Crystal record: W2Mo2SeTe7 (P3m1)

The starting structure is that of WTe2 (P6_3/mmc), with 1/2 of the W replaced by Mo and 1/8 of the Te replaced by Se in one ordered arrangement.

We optimised the atoms and lattice with plane-wave rev-vdW-DF2 in Quantum ESPRESSO, keeping the symmetry. We then ran the hybrid HSE06@PBE (GPAW) and GLLB-SC (GPAW) on the result.

Computing times, on virtual CPUs of a shared server
Method | k-points | One run
rev-vdW-DF2 (Quantum ESPRESSO) | 8×8×1 | not given
GLLB-SC (GPAW) | 8×8×1 | 6.3 min on 2 CPUs
HSE06@PBE (GPAW) | 5×5×1 | 3.4 min on 4 CPUs
One run is the wall time to compute the 12-atom cell from scratch, at fixed geometry with those k-points, plus any analysis of its bands, orbitals and charges, which differs between methods.

Spin-orbit coupling is left out of the properties listed below, though the crystal holds Te and W.

data_W2Mo2SeTe7
_symmetry_space_group_name_H-M 'P3m1'
_symmetry_Int_Tables_number 156
_cell_length_a 3.516
_cell_length_b 3.516
_cell_length_c 27.973
_cell_angle_alpha 90
_cell_angle_beta 90
_cell_angle_gamma 120
loop_
_atom_site_label
_atom_site_fract_x
_atom_site_fract_y
_atom_site_fract_z
Se1 0.3333 0.6667 0.9381
Mo1 0.6667 0.3333 0.3741
Mo2 0.3333 0.6667 0.6269
Te1 0.3333 0.6667 0.4394
Te2 0.6667 0.3333 0.0553
Te3 0.6667 0.3333 0.1867
Te4 0.3333 0.6667 0.3086
Te5 0.6667 0.3333 0.5615
Te6 0.6667 0.3333 0.6923
Te7 0.3333 0.6667 0.8149
W1 0.3333 0.6667 0.121
W2 0.6667 0.3333 0.8811

Property | Method and value
Band gap (eV) | rev-vdW-DF2 gives 0.44, HSE06@PBE gives 0.92, GLLB-SC gives 0.81
Formation energy (eV/atom) | rev-vdW-DF2 gives −0.174
Volume per atom (Å³) | rev-vdW-DF2 gives 24.96

In rev-vdW-DF2 the gap is indirect; the valence edge is mainly W d.